Trigonal Sc2B2AlN5 from first principles

Sc2B2AlN5 was modelled from Sc2Ga2AlN5 (R3m; itself made from ScN by substitution) by replacing Ga by B.

Structure relaxed by r2SCAN in a DFT program. Also run on that structure: the hybrid HSE06. Relaxed separately: PBEsol.

Computing times, on virtual CPUs of a shared AMD EPYC server
Method | k-points | One run
r2SCAN | 9×9×9 | 60 s on 1 CPU
PBEsol | 9×9×9 | 32 s on 1 CPU
HSE06 | 5×5×5 | 39 s on 1 CPU
HISS | 5×5×5 | 46 s on 1 CPU
One run is the wall time to compute the 10-atom cell from scratch, at fixed geometry with those k-points, plus any analysis of its bands, orbitals and charges, which differs between methods.

A machine-learned potential finds that this structure, once disturbed, distorts and gains at least 719 meV per atom.

The crystal is trigonal (R3m). Its primitive cell in POSCAR format:
Sc2B2AlN5
1.0
-2.887 0 0
1.4435 -2.5002 0
1.4435 0.8334 11.5658
N Al Sc B
5 1 2 2
Direct
0.6071 0.3035 0.9106
0.8079 0.9039 0.7118
0.9848 0.4924 0.4773
0.2085 0.1042 0.3127
0.3863 0.6932 0.0795
0.2083 0.6041 0.8124
0.3973 0.1986 0.5959
0.7993 0.3997 0.199
0.0017 0.0009 0.0026
0.5988 0.7994 0.3981

Property | Method and value
Band gap (eV) | r2SCAN gives 0.65, HSE06 gives 1.39, PBEsol gives 0.15
Formation energy (eV/atom) | r2SCAN gives −0.556, PBEsol gives −0.587
Volume per atom (Å³) | r2SCAN gives 8.35, PBEsol gives 8.24
Harmonic-mean electron mass (m_e) | r2SCAN gives 0.460
Harmonic-mean hole mass (m_e) | r2SCAN gives 0.50
Long-wavelength refractive index | r2SCAN gives 2.97

In r2SCAN the gap is indirect; the valence edge is mainly N p; the conduction edge is mainly Sc d. The hybrid HISS in a DFT program disagrees on the band gap, giving 2.00 eV.

At 0 K, r2SCAN finds it unstable, with imaginary vibration at the zone centre (down to 563i cm⁻¹).